Relaxed structures: HfZrO2Se2

One point defect at a time was put into HfZrO2Se2: Hf-on-Zr antisite; Zr-on-Hf antisite; H interstitial. The perfect cell has 24 atoms. Its lattice was held, and the atoms relaxed.

A neutral Hf-on-Zr antisite in HfZrO2Se2 (Pmm2), 24-atom cell, relaxed in PBEsol (VASP):
{"group": "Fmm2", "cell": {"a": 7.886, "b": 15.719, "c": 15.127}, "sites": [["Hf", "4a", 0, 0, 0.5875], ["Hf", "16e", 0.2499, 0.1249, 0.8381], ["O", "8b", 0.25, 0.25, 0.0739], ["O", "8b", 0.25, 0.25, 0.3275], ["O", "8d", 0.2494, 0, 0.5769], ["O", "8d", 0.2495, 0, 0.3274], ["Se", "8c", 0, 0.1237, 0.7111], ["Se", "8c", 0, 0.1237, 0.4597], ["Se", "8c", 0, 0.1249, 0.9591], ["Se", "8c", 0, 0.1254, 0.2121], ["Zr", "4a", 0, 0, 0.0882], ["Zr", "8c", 0, 0.2498, 0.5881]]}

A neutral Zr-on-Hf antisite in HfZrO2Se2 (Pmm2), 24-atom cell, relaxed in PBEsol (VASP):
{"group": "Fmm2", "cell": {"a": 7.886, "b": 15.719, "c": 15.127}, "sites": [["Hf", "4a", 0, 0, 0.4623], ["Hf", "8c", 0, 0.2497, 0.4636], ["O", "8c", 0, 0.125, 0.452], ["O", "8c", 0, 0.1252, 0.951], ["O", "8c", 0, 0.1265, 0.1989], ["O", "8c", 0, 0.1274, 0.7], ["Se", "8b", 0.25, 0.25, 0.084], ["Se", "8b", 0.25, 0.25, 0.3375], ["Se", "8d", 0.2456, 0, 0.5855], ["Se", "8d", 0.2489, 0, 0.3365], ["Zr", "4a", 0, 0, 0.9655], ["Zr", "16e", 0.25, 0.1253, 0.2136]]}

A neutral H interstitial in HfZrO2Se2 (Pmm2), 24-atom cell, relaxed in PBEsol (VASP):
25
Lattice="-7.8862 0 0 3.9431 0 7.5636 -3.9431 7.8594 0" pbc="T T T"
H -3.943 5.973 0.813
Se -5.906 0.132 1.154
Se -1.98 0.132 1.154
Se -5.923 3.954 1.154
Se -1.963 3.954 1.154
O -3.943 5.974 2.676
O -7.886 5.974 2.885
Zr -5.919 5.972 3.049
Zr -1.968 5.972 3.049
Zr -5.915 2.042 3.067
Zr -1.972 2.042 3.067
O 0 2.032 3.304
O -3.943 2.065 3.304
Se -1.969 0.024 5.001
Se 1.969 0.024 5.001
Se -5.912 4.062 5.001
Se -1.974 4.062 5.001
Hf -3.943 0.156 6.803
Hf 0 3.93 6.803
Hf 0 0.057 6.882
O -3.943 2.037 6.916
O 0 2.05 6.916
Hf -3.943 4.029 6.882
O -3.943 5.973 6.932
O 0 5.973 7.367
